Computed properties of Zr4AlGa (I422)

This crystal was derived from Zr4ZnGa (I422) by replacing Zn by Al.

Method
The geometry is from r2SCAN (our DFT code, 500 eV cutoff) under symmetry constraints. Values from PBEsol (our DFT code) follow a separate relaxation.

Computing times, on virtual CPUs of a shared AMD EPYC server
Method | k-points | One run
r2SCAN (our DFT code) | 9×9×9 | 71 s on 1 CPU
PBEsol (our DFT code) | 9×9×9 | 41 s on 1 CPU
SCAN (VASP) | 9×9×9 | not given
TM (VASP) | 9×9×9 | not given
HSE06 (our DFT code) | 7×7×7 | 68 s on 4 CPUs
HISS (our DFT code) | 7×7×7 | 94 s on 4 CPUs
One run is the wall time to compute the 6-atom cell from scratch, at fixed geometry with those k-points, plus any analysis of its bands, orbitals and charges, which differs between methods.

The plasma energy is the unscreened one, from the bands' slopes on the Fermi surface, which was sampled on a fine grid of its own, and not on the k-mesh. It is not the plasmon's energy, which is shifted by transitions between bands. Among metals that have been measured, Drude fits to optical data mostly come within 10% of such values for simple and noble metals. They are up to about 40% lower for transition metals and their compounds, and lower still for strongly correlated ones. The mean over directions is a root mean square. The resistivity is only the part that phonons cause in a perfect, ordered crystal, by the Boltzmann equation with harmonic phonons and no thermal expansion. In tests, half of 74 compounds measured 1.1 to 2 times r2SCAN's value, or 1.2 to 2.1 times PBEsol's, in part from their defects. A quarter measured more, carbides often several times as much, and a few about a third less than was computed. The mean over directions is the inverse of the mean conductivity, and is near a polycrystal's value.

Structure
The crystal is tetragonal (I422). Its primitive cell in extended XYZ format, in Å:
6
Lattice="-3.3867 3.3867 2.7023 3.3867 -3.3867 2.7023 3.3867 3.3867 -2.7023" pbc="T T T"
Al 0 0 0
Ga 0 0 2.702
Zr 1.033 4.42 1.351
Zr 2.353 1.033 1.351
Zr -1.033 2.353 1.351
Zr 4.42 -1.033 1.351

Properties
Property | r2SCAN | PBEsol
Formation energy (eV/atom) | −0.456 | −0.416
Volume per atom (Å³) | 20.66 | 20.01
Resistivity from phonons at 300 K (mean over directions), in μΩ cm | 43.9 | 47.3
Drude plasma energy (mean over directions), in eV | 3.59 | 3.49

It has no band gap in r2SCAN, and the states at the Fermi level are mainly Zr d. It has none in HSE06 or HISS either.

Stability
At 0 K, r2SCAN finds no imaginary vibration in a supercell of 48 atoms.